Relaxed structures: In2Ga3As5

In In2Ga3As5, one In atom in 6 (site 2 of 2) was replaced by Cd or Pb. All runs used one cell of 30 atoms, in which the atoms and the lattice relaxed.

Cd substituting for In (site 2 of 2) in In2Ga3As5 (Cm), 1 in 6, relaxed in PBEsol:
30
Lattice="-6.1685 -3.5614 0.0015 6.1724 -3.5681 -0.0008 2.0531 1.1853 16.8793" pbc="T T T"
As 0.001 -4.754 0.665
As -2.058 -1.188 0.704
As 2.056 -1.19 0.703
Cd 0.005 -4.752 3.24
In -2.056 -1.187 3.348
In 2.058 -1.19 3.347
As 2.024 -5.924 4.316
As 0 -2.417 4.316
As 4.15 -2.359 4.315
Ga -4.102 -2.38 6.744
Ga 0.001 -2.364 6.744
Ga 4.107 -2.383 6.742
As -2.048 -3.567 7.525
As 2.053 -3.569 7.519
As 6.173 -3.561 7.523
In -2.056 -3.565 10.149
In 2.056 -3.567 10.14
In 6.17 -3.569 10.147
As 0.001 -4.754 11.147
As 4.111 -4.756 11.143
As 2.054 -1.194 11.143
Ga 0.004 -4.752 13.59
Ga 4.109 -4.755 13.588
Ga 2.054 -1.196 13.588
As -4.115 -2.384 14.348
As -0.009 -2.374 14.347
As 4.118 -2.377 14.346
Ga 2.056 -5.935 16.811
Ga 0.006 -2.384 16.811
Ga 4.102 -2.386 16.81

Pb substituting for In (site 2 of 2) in In2Ga3As5 (Cm), 1 in 6, relaxed in PBEsol:
30
Lattice="-6.2279 -3.5957 0.0054 6.2187 -3.5797 -0.0027 2.065 1.1922 16.9668" pbc="T T T"
As 0.002 -4.779 0.561
As 4.148 -4.774 0.667
As 2.079 -1.191 0.667
Pb -0.01 -4.786 3.326
In 4.13 -4.782 3.299
In 2.063 -1.202 3.299
As -4.083 -2.447 4.397
As 4.074 -2.428 4.391
As -0.012 -2.307 4.394
Ga -4.157 -2.404 6.858
Ga -0.012 -2.392 6.856
Ga 4.136 -2.392 6.857
As -2.08 -3.594 7.588
As 2.06 -3.591 7.575
As 6.215 -3.579 7.582
In -2.083 -3.6 10.231
In 2.055 -3.594 10.215
In 6.209 -3.579 10.226
As -0.009 -4.785 11.214
As 4.134 -4.78 11.193
As 2.067 -1.2 11.193
Ga 4.13 -4.784 13.641
Ga 2.062 -1.201 13.641
Ga -0.012 -4.787 13.659
As -4.156 -2.408 14.4
As -0.015 -2.389 14.398
As 4.141 -2.389 14.389
Ga 4.156 -2.381 16.844
Ga 2.069 1.173 16.849
Ga -0.029 -2.385 16.851
